NbSiCSn (Cm)

This crystal was modelled from GeSiCSn (Cm; itself made from SiC by substitution) by replacing Ge by Nb.

How was it computed?
Our DFT code relaxed the cell in PBEsol, with our DFT code's soft PAW datasets, plane waves to 420 eV, Gaussian smearing of 0.1 eV. That geometry also served for r2SCAN (VASP). A copy was also relaxed with the machine-learned potential PET-OMat-S.

Computing times, on virtual CPUs of a shared Intel Xeon (Granite Rapids) server
Method | k-points | One run
PBEsol (our DFT code) | 9×6×9 | 4.9 min on 2 CPUs
r2SCAN (VASP) | 9×6×9 | not given
PET-OMat-S | n/a | under 1 s on 1 CPU
One run is the wall time to compute the 12-atom cell from scratch, at fixed geometry with those k-points, plus any analysis of its bands, orbitals and charges, which differs between methods.

An atom moved by 1.2 Å as the cell relaxed, so its bonds may not be those that it was built with. A machine-learned potential finds that this structure, once disturbed, distorts and gains at least 60 meV per atom. The density of states is a broadened average over interpolated bands, and can be 20% or more from the value at the Fermi level itself. The formation energy's elemental references include diamond-cubic C.

Where are the atoms?
The crystal is monoclinic (Cm). Its primitive cell in POSCAR format:
NbSiCSn
1.0
0 3.0804 0
-0.4494 0 5.2159
12.0049 -1.5402 -0.3908
C Si Nb Sn
3 3 3 3
Direct
0.8848 0.1874 0.7696
0.4439 0.6642 0.8878
0.5276 0.2182 0.0551
0.904 0.554 0.808
0.8285 0.9009 0.6571
0.0659 0.1365 0.1319
0.2446 0.8588 0.4892
0.7999 0.3842 0.5999
0.134 0.8039 0.268
0.4405 0.0766 0.8811
0.1901 0.3293 0.3802
0.5361 0.636 0.0723

What does the calculation predict?
Property | Method and value
Formation energy (eV/atom) | PBEsol gives 0.375, PET-OMat-S gives 0.396
Volume per atom (Å³) | PBEsol gives 16.03, PET-OMat-S gives 16.61
Density of states within 0.4 eV of E_F (states/eV per atom) | PBEsol gives 0.46, r2SCAN gives 0.41

It has no band gap in PBEsol, and the states at the Fermi level are mainly Nb d.

What is known of its stability?
At 0 K, PET-OMat-S finds it unstable, with imaginary vibration at the zone centre (down to 78i cm⁻¹). In PBEsol it is unstable against its elements.